Crystal record: HgSnSeTe (P4/mmm)

HgSnSeTe was modelled from PbSnSeTe (P4/mmm; itself made from PbSnTe2 by substitution) by replacing Pb by Hg.

GPAW relaxed the cell in PBE, with GPAW's PBE PAW data sets, plane waves to 550 eV, Gaussian smearing of 0.1 eV. That geometry also served for r2SCAN (VASP). A copy was also relaxed with the machine-learned potential PET-MAD-S 1.6.

Computing times, on virtual CPUs of a shared server
Method | k-points | One run
PBE (GPAW) | 8×8×6 | 1.8 min on 2 CPUs
r2SCAN (VASP) | 8×8×6 | not given
HSE06 (VASP) | 5×5×3 | not given
PET-MAD-S 1.6 | n/a | under 1 s on 1 CPU
One run is the wall time to compute the 4-atom cell from scratch, at fixed geometry with those k-points, plus any analysis of its bands, orbitals and charges, which differs between methods.

A machine-learned potential finds that this structure, once disturbed, distorts and gains at least 31 meV per atom. The density of states is a broadened average over interpolated bands, and can be 20% or more from the value at the Fermi level itself. The Fermi velocity is from interpolated bands, which at times puts it 10 to 20% too low.

Property | PBE | PET-MAD-S 1.6 | r2SCAN
Formation energy (eV/atom) | −0.216 | −0.234 | n/a
Volume per atom (Å³) | 28.40 | 27.91 | n/a
Bulk modulus (GPa) | n/a | 50 | n/a
Density of states at E_F (states/eV per atom) | 0.38 | n/a | 0.35
Mean Fermi velocity (10⁵ m/s) | 6.3 | n/a | 6.9

It has no band gap in PBE.

At 0 K, PET-MAD-S 1.6 finds it unstable, with imaginary vibration at the zone centre (down to 75i cm⁻¹).

The crystal is tetragonal (P4/mmm). Its primitive cell in extended XYZ format, in Å:
4
Lattice="4.2423 0 0 0 0 -4.2423 0 6.3116 0" pbc="T T T"
Se 0 3.156 0
Sn 2.121 3.156 -2.121
Te 2.121 0 -2.121
Hg 0 0 0